Ti5Mo3 (P4/mmm)

The starting structure is a calculated one from the Alexandria database (agm003290660).

How was it computed?
r2SCAN: meta-GGA DFT (our DFT code), gave the structure
HSE06: hybrid DFT (our DFT code), at the r2SCAN geometry
PBEsol: plane-wave DFT (our DFT code), relaxed for itself
PET-OMAD-S: machine-learned potential, relaxed for itself

Computing times, on virtual CPUs of a shared AMD EPYC server
Method | k-points | One run
r2SCAN (our DFT code) | 13×13×3 | 51 s on 1 CPU
r2SCAN (VASP) | 13×13×3 | not given
PBEsol (our DFT code) | 13×13×3 | 30 s on 1 CPU
r2SCAN (our DFT code, second run) | 13×13×3 | 41 s on 1 CPU
HSE06 (our DFT code) | 12×12×3 | 42 s on 8 CPUs
PET-OMAD-S | n/a | under 1 s on 1 CPU
One run is the wall time to compute the 8-atom cell from scratch, at fixed geometry with those k-points, plus any analysis of its bands, orbitals and charges, which differs between methods.

HSE06 tends to make a metal's bands too wide and its moments too large, so a GGA is often nearer to measurement. The density of states is a broadened average over interpolated bands, and can be 20% or more from the value at the Fermi level itself.

Where are the atoms?
The crystal is tetragonal (P4/mmm). Its primitive cell in JSON:
{"lattice_angstrom": [[3.2224, 0.0, 0.0], [0.0, 3.2224, 0.0], [0.0, 0.0, 12.5356]], "species": ["Ti", "Ti", "Ti", "Ti", "Ti", "Mo", "Mo", "Mo"], "fractional": [[0.0, 0.0, 0.0], [0.0, 0.0, 0.2358], [0.0, 0.0, 0.7642], [0.5, 0.5, 0.3849], [0.5, 0.5, 0.6151], [0.0, 0.0, 0.5], [0.5, 0.5, 0.1284], [0.5, 0.5, 0.8716]]}

What does the calculation predict?
Formation energy (eV/atom): r2SCAN gives −0.039, PBEsol gives −0.058, PET-OMAD-S gives −0.061
Volume per atom (Å³): r2SCAN gives 16.27, PBEsol gives 15.76, PET-OMAD-S gives 15.73
Bulk modulus (GPa): PET-OMAD-S gives 133
Density of states at E_F (states/eV per atom): r2SCAN gives 1.51, HSE06 gives 1.07, PBEsol gives 1.59
Highest phonon at Γ (cm⁻¹): PBEsol gives 276, PET-OMAD-S gives 268

It has no band gap in r2SCAN, and the states at the Fermi level are mainly Ti d and Mo d. It has none in HSE06 either.

What is known of its stability?
At 0 K, PBEsol finds it unstable, with imaginary vibration at the zone centre (down to 26i cm⁻¹).